Relaxed structures: GeO2

In GeO2, every Ge atom was replaced by C, Ti or Sn. Each began in the structure of GeO2, and the atoms and the lattice relaxed within its symmetry.

CO2 (P42/mnm), unstable to distortion according to a learned potential, relaxed in LDA (VASP):
{"group": "P4_2/mnm", "cell": {"a": 4.783, "c": 2.135}, "sites": [["C", "2a", 0, 0, 0], ["O", "4f", 0.146, 0.854, 0.5]]}

TiO2 (P42/mnm), held on the lattice of GeO2, relaxed in LDA (VASP):
{"group": "P4_2/mnm", "cell": {"a": 4.384, "c": 2.872}, "sites": [["O", "4f", 0.1981, 0.8019, 0.5], ["Ti", "2a", 0, 0, 0]]}
